Trigonal Ni3Zn5O8 from first principles

The starting structure is that of MgZn7O8 (P3m1), with the Zn on one of its sites replaced by Ni, and Mg replaced by Zn.

VASP relaxed the atoms and the lattice in PBE+U, with PBE PAW potentials (O, Ni_pv, Zn), a 520 eV cutoff, Gaussian smearing of 0.05 eV, U = 6.2 eV on Ni d and 4×4×5 k-points along the computed cell's own vectors. r2SCAN was run once at that geometry, with no U, from the same starting spins. The spins are collinear and spin–orbit coupling is left out, so no moment has an orbital part. An atom's moment is the part within a sphere round it, so the atoms' moments needn't add up to the cell's. In a test, such moments on V to Ni lay typically 0.2 to 0.4 μB from measured ordered moments. In a test, a search of spin orders like the one below ended with antiparallel spins for three in four known antiferromagnets, and with parallel ones for seven in eight ferromagnets.

Computing times, on virtual CPUs of a shared server
Method | k-points | Work | Runs | Total CPU time
PBE+U (VASP) | 4×4×5 | 1 cell of 16 atoms, relaxed | 4 | 4.7 h
r2SCAN (VASP) | 4×4×5 | 1 cell of 16 atoms, fixed geometry | 1 | 33 min
A total includes any relaxation, mostly from another method's geometry, and further runs for band edges, spin states, other properties or references, whose cells and meshes can differ.

The PBE+U formation energy is against the pure elements, each relaxed by the same method but with no U on Ni. It includes the fitted corrections of Wang et al. (2021) that the Materials Project uses: −0.687 eV for each O and −2.541 eV for each Ni. In a test on known compounds, such values lay typically 0.05 eV per atom from measured enthalpies, and over 0.18 in one case of ten. It doesn't show whether the crystal is stable against other compounds.

The crystal is trigonal (P3m1). Its 16-atom cell in fractional coordinates:
a, b, c = 6.615, 6.615, 5.192 Å; α, β, γ = 90°, 90°, 120°
O 0 0 0.878
O 0.6667 0.3333 0.3869
O 0.0044 0.5022 0.8882
O 0.4978 0.5022 0.8882
O 0.4978 0.9956 0.8882
O 0.1672 0.8328 0.3791
O 0.6656 0.8328 0.3791
O 0.1672 0.3344 0.3791
Ni 0.1653 0.8347 0.9936
Ni 0.6694 0.8347 0.9936
Ni 0.1653 0.3306 0.9936
Zn 0 0 0.4907
Zn 0.4993 0.9986 0.4987
Zn 0.0014 0.5007 0.4987
Zn 0.4993 0.5007 0.4987
Zn 0.6667 0.3333 0.9979

Spin moments in μB, in the same order of atoms:
PBE+U: 0.07 0.00 0.06 0.06 0.06 0.03 0.03 0.03 1.80 1.80 1.80 0.01 0.00 0.00 0.00 0.01
r2SCAN: 0.16 0.00 0.12 0.12 0.12 0.06 0.06 0.06 1.67 1.67 1.67 0.01 0.00 0.00 0.00 0.02

Net spin moment of the 16-atom cell: PBE+U gives 6.00 μB, r2SCAN gives 6.00 μB
Formation energy: PBE+U gives −1.485 eV/atom
Volume: PBE+U gives 12.30 Å³ per atom

In PBE+U the state given has parallel spins, and a gap at the computed k-points. Its spins started with sizes of 3 μB on Ni. The crystal was first relaxed from a start with parallel spins, and one other pattern of signs was then tried at that geometry. The first state is the one given. The other had antiparallel spins that don't cancel, with a net moment of 2.00 μB for this cell, and lay 2 meV per atom of Ni above it. So small a difference leaves the true order open. The relaxation kept the symmetry of the atoms and their starting spins. Any distortions of under 0.02 Å were then averaged out.